Monoclinic Ga4AlAsP2Sb2 from first principles

Ga4AlAsP2Sb2 was modelled from Ga4AlAs3Sb2 (Cm; itself made from GaAs by substitution) by replacing 66.7% of the As by P in an ordered pattern.

Method
We optimised the atoms and lattice with plane-wave PBE in VASP, keeping the symmetry. We then ran the hybrid HSE06@PBE (GPAW) on the result. For comparison we relaxed it with the machine-learned potential PET-OMAD-S+D3(BJ).

Computing times, on virtual CPUs of a shared server
Method | k-points | One run
PBE (VASP) | 7×7×7 | not given
HSE06@PBE (GPAW) | 4×4×4 | 18 min on 4 CPUs
PET-OMAD-S+D3(BJ) | n/a | under 1 s on 1 CPU
One run is the wall time to compute the 10-atom cell from scratch, at fixed geometry with those k-points, plus any analysis of its bands, orbitals and charges, which differs between methods.

The formation energy's elemental references include orthorhombic P.

Structure
data_Ga4AlAsP2Sb2
_symmetry_space_group_name_H-M 'Cm'
_symmetry_Int_Tables_number 8
_cell_length_a 13.68
_cell_length_b 4.126
_cell_length_c 10.091
_cell_angle_alpha 90
_cell_angle_beta 119.59
_cell_angle_gamma 90
loop_
_atom_site_label
_atom_site_fract_x
_atom_site_fract_y
_atom_site_fract_z
Al1 0.5955 0 0.4191
Ga1 0.9893 0 0.9964
Ga2 0.2143 0 0.8148
Ga3 0.3873 0 0.5701
Ga4 0.812 0 0.1987
P1 0.8024 0 0.954
As1 0.1989 0 0.5571
P2 0.3991 0 0.3404
Sb1 0.6039 0 0.16
Sb2 0.9974 0 0.7395

Properties
Property | PBE | HSE06@PBE | PET-OMAD-S+D3(BJ)
Band gap (eV) | 0.32 | 0.99 | n/a
Formation energy (eV/atom) | −0.285 | n/a | −0.214
Volume per atom (Å³) | 24.76 | n/a | 22.94
Bulk modulus (GPa) | n/a | n/a | 68

In PBE the gap is direct; the valence edge is mainly Sb p and Ga p; the conduction edge is mainly Ga s and P s.

Stability
At 0 K, PET-OMAD-S+D3(BJ) finds no imaginary vibration in a supercell of 40 atoms. Its PBE energy of mixing from Ga4AlAs3Sb2 and Ga4AlP3Sb2 in the Cm structure is +4 meV/atom.